Relaxed structures: ZnSbAsO

In ZnSbAsO at 3 GPa, every As atom was replaced by P or Bi. Each began in the structure of ZnSbAsO, and the atoms and the lattice relaxed at 3 GPa within its symmetry.

ZnSbAsO (P4/nmm), at 3 GPa, relaxed in LDA (CP2K):
{"group": "P4/nmm", "origin": 2, "cell": {"a": 3.833, "c": 8.697}, "sites": [["As", "2c", 0.25, 0.25, 0.3149], ["O", "2a", 0.25, 0.75, 0], ["Sb", "2c", 0.25, 0.25, 0.8622], ["Zn", "2b", 0.25, 0.75, 0.5]]}

ZnSbPO (P4/nmm), at 3 GPa, relaxed in r2SCAN (VASP):
{"group": "P4/nmm", "origin": 2, "cell": {"a": 3.805, "c": 8.59}, "sites": [["O", "2a", 0.25, 0.75, 0], ["P", "2c", 0.25, 0.25, 0.3244], ["Sb", "2c", 0.25, 0.25, 0.8612], ["Zn", "2b", 0.25, 0.75, 0.5]]}

ZnSbPO (P4/nmm), at 3 GPa, relaxed in PBEsol (VASP):
{"group": "P4/nmm", "origin": 2, "cell": {"a": 3.79, "c": 8.466}, "sites": [["O", "2a", 0.25, 0.75, 0], ["P", "2c", 0.25, 0.25, 0.3207], ["Sb", "2c", 0.25, 0.25, 0.8582], ["Zn", "2b", 0.25, 0.75, 0.5]]}

ZnSbPO (P4/nmm), at 3 GPa, relaxed in LDA (CP2K):
{"group": "P4/nmm", "origin": 2, "cell": {"a": 3.782, "c": 8.472}, "sites": [["O", "2a", 0.25, 0.75, 0], ["P", "2c", 0.25, 0.25, 0.323], ["Sb", "2c", 0.25, 0.25, 0.8569], ["Zn", "2b", 0.25, 0.75, 0.5]]}

ZnSbBiO (P4/nmm), at 3 GPa, relaxed in r2SCAN (VASP):
{"group": "P4/nmm", "origin": 2, "cell": {"a": 3.97, "c": 9.911}, "sites": [["Bi", "2c", 0.25, 0.25, 0.3045], ["O", "2a", 0.25, 0.75, 0], ["Sb", "2c", 0.25, 0.25, 0.8846], ["Zn", "2b", 0.25, 0.75, 0.5]]}

ZnSbBiO (P4/nmm), at 3 GPa, relaxed in PBEsol (VASP):
{"group": "P4/nmm", "origin": 2, "cell": {"a": 3.94, "c": 9.855}, "sites": [["Bi", "2c", 0.25, 0.25, 0.3018], ["O", "2a", 0.25, 0.75, 0], ["Sb", "2c", 0.25, 0.25, 0.8829], ["Zn", "2b", 0.25, 0.75, 0.5]]}

ZnSbBiO (P4/nmm), at 3 GPa, relaxed in LDA (CP2K):
{"group": "P4/nmm", "origin": 2, "cell": {"a": 3.937, "c": 9.793}, "sites": [["Bi", "2c", 0.25, 0.25, 0.3047], ["O", "2a", 0.25, 0.75, 0], ["Sb", "2c", 0.25, 0.25, 0.8811], ["Zn", "2b", 0.25, 0.75, 0.5]]}
